Relaxed structures: GeSi2

One point defect at a time was put into strained GeSi2: Ge vacancy; Si interstitial; Ge interstitial. The perfect cell has 54 atoms. Its lattice was held, and the atoms relaxed.

A neutral Ge vacancy in GeSi2 (P-3m1), under -1.2% of biaxial strain in the (0001) plane ({111} on the underlying cubic axes), 54-atom cell, relaxed in PBEsol:
{"group": "R3m", "cell": {"a": 11.563, "c": 28.741}, "sites": [["Ge", "3a", 0, 0, 0.5401], ["Ge", "3a", 0, 0, 0.8733], ["Ge", "9b", 0.1796, 0.0898, 0.2355], ["Ge", "9b", 0.2217, 0.4434, 0.2377], ["Ge", "9b", 0.222, 0.444, 0.5709], ["Ge", "18c", 0.0106, 0.3418, 0.8741], ["Si", "3a", 0, 0, 0.1241], ["Si", "3a", 0, 0, 0.457], ["Si", "3a", 0, 0, 0.7899], ["Si", "9b", 0.1098, 0.5549, 0.6799], ["Si", "9b", 0.1103, 0.5552, 0.4301], ["Si", "9b", 0.1105, 0.2209, 0.0964], ["Si", "9b", 0.1105, 0.5552, 0.0975], ["Si", "9b", 0.1107, 0.2214, 0.3488], ["Si", "9b", 0.1108, 0.2216, 0.6814], ["Si", "9b", 0.2183, 0.1092, 0.3198], ["Si", "9b", 0.2217, 0.4434, 0.3211], ["Si", "9b", 0.222, 0.4439, 0.6542], ["Si", "18c", 0.0003, 0.3324, 0.124]]}

A neutral Si interstitial in GeSi2 (P-3m1), under -1.2% of biaxial strain in the (0001) plane ({111} on the underlying cubic axes), 54-atom cell, relaxed in PBEsol:
{"group": "R3m", "cell": {"a": 11.563, "c": 28.741}, "sites": [["Ge", "3a", 0, 0, 0.1267], ["Ge", "3a", 0, 0, 0.4621], ["Ge", "3a", 0, 0, 0.7938], ["Ge", "9b", 0.1054, 0.5527, 0.0959], ["Ge", "9b", 0.1107, 0.2214, 0.0953], ["Ge", "9b", 0.1108, 0.2215, 0.7625], ["Ge", "18c", 0.0029, 0.3353, 0.794], ["Si", "3a", 0, 0, 0.21], ["Si", "3a", 0, 0, 0.3718], ["Si", "3a", 0, 0, 0.5457], ["Si", "3a", 0, 0, 0.8769], ["Si", "9b", 0.1014, 0.5507, 0.0108], ["Si", "9b", 0.1093, 0.5546, 0.3461], ["Si", "9b", 0.1106, 0.2212, 0.0122], ["Si", "9b", 0.2137, 0.1069, 0.6512], ["Si", "9b", 0.2215, 0.1107, 0.2366], ["Si", "9b", 0.2215, 0.443, 0.9848], ["Si", "9b", 0.2217, 0.4434, 0.2366], ["Si", "9b", 0.222, 0.111, 0.9035], ["Si", "9b", 0.222, 0.111, 0.9853], ["Si", "18c", 0, 0.333, 0.8772]]}

A neutral Ge interstitial in GeSi2 (P-3m1), under -1.2% of biaxial strain in the (0001) plane ({111} on the underlying cubic axes), 54-atom cell, relaxed in PBEsol:
{"group": "R3m", "cell": {"a": 11.563, "c": 28.741}, "sites": [["Ge", "3a", 0, 0, 0.1265], ["Ge", "3a", 0, 0, 0.376], ["Ge", "3a", 0, 0, 0.4652], ["Ge", "3a", 0, 0, 0.7937], ["Ge", "9b", 0.1043, 0.5521, 0.0965], ["Ge", "9b", 0.1106, 0.2213, 0.7622], ["Ge", "9b", 0.1107, 0.2214, 0.095], ["Ge", "18c", 0.0036, 0.3358, 0.7939], ["Si", "3a", 0, 0, 0.2096], ["Si", "3a", 0, 0, 0.5479], ["Si", "3a", 0, 0, 0.8767], ["Si", "9b", 0.1, 0.55, 0.0103], ["Si", "9b", 0.1093, 0.5547, 0.3459], ["Si", "9b", 0.1104, 0.2207, 0.012], ["Si", "9b", 0.2131, 0.1065, 0.6511], ["Si", "9b", 0.2207, 0.4413, 0.9844], ["Si", "9b", 0.2211, 0.4423, 0.2366], ["Si", "9b", 0.2218, 0.1109, 0.2362], ["Si", "9b", 0.2218, 0.1109, 0.9034], ["Si", "9b", 0.2222, 0.1111, 0.985], ["Si", "18c", 0.0006, 0.3338, 0.5436]]}
